Crystal record: Ba2HgSe2F2 (P-4m2)

Ba2HgSe2F2 was derived from Ba2CdSe2F2 (P-4m2) by replacing Cd by Hg.

Method
The geometry is from r2SCAN (VASP, 520 eV cutoff) under symmetry constraints. Values from the hybrid HSE06 (VASP), PBEsol (VASP) and the machine-learned potential SevenNet-0+D3(BJ) follow a separate relaxation.

Computing times, on virtual CPUs of a shared Intel Xeon server
Method | k-points | One run
r2SCAN (VASP) | 6×6×3 | not given
PBEsol (VASP) | 6×6×3 | not given
MS0 (VASP) | 6×6×3 | not given
GLLB-SC (GPAW) | 6×6×3 | 2.4 min on 2 CPUs
HSE12 (VASP) | 3×3×2 | not given
HSE06 (VASP) | 4×4×2 | not given
SevenNet-0+D3(BJ) | n/a | under 1 s on 1 CPU
One run is the wall time to compute the 7-atom cell from scratch, at fixed geometry with those k-points, plus any analysis of its bands, orbitals and charges, which differs between methods. Semilocal runs correct the energies, forces and stresses of HSE06 (VASP) for a coarse k-mesh, and a single run's time leaves them out.

Spin-orbit coupling is left out of the properties listed below, though the crystal holds Hg. The HSE06 k-mesh is coarse, which can put its gap about 0.05 eV off.

Structure
The crystal is tetragonal (P-4m2). Its primitive cell in extended XYZ format, in Å:
7
Lattice="4.3384 0 0 0 0 -4.3384 0 9.3379 0" pbc="T T T"
F 2.169 4.669 -2.169
F 0 4.669 0
Se 0 7.7 -2.169
Se 2.169 1.638 0
Hg 0 0 0
Ba 0 3.155 -2.169
Ba 2.169 6.183 0

Ba has 4 F at 2.65 Å; Hg has 4 Se at 2.72 Å.

Properties
Property | r2SCAN | HSE06 | PBEsol | SevenNet-0+D3(BJ)
Band gap (eV) | 1.60 | 2.14 | 1.25 | n/a
Formation energy (eV/atom) | −2.577 | −2.487 | −2.350 | −2.357
Volume per atom (Å³) | 25.11 | 25.18 | 24.24 | 24.95
Bulk modulus (GPa) | 49 | n/a | 50 | 44
Harmonic-mean electron mass (m_e) | 0.323 | n/a | 0.273 | n/a
Harmonic-mean hole mass (m_e) | 0.75 | n/a | 0.62 | n/a
Shear modulus (GPa) | 24 | n/a | 24 | 19
Debye temperature from elasticity (K) | 220 | n/a | 219 | 195
Highest TO phonon at Γ (cm⁻¹) | n/a | n/a | 267 | 263

In r2SCAN the gap is direct; the valence edge is mainly Se p; the conduction edge is mainly Hg s and Se p.

Stability
At 0 K, PBEsol finds no imaginary vibration at the zone centre.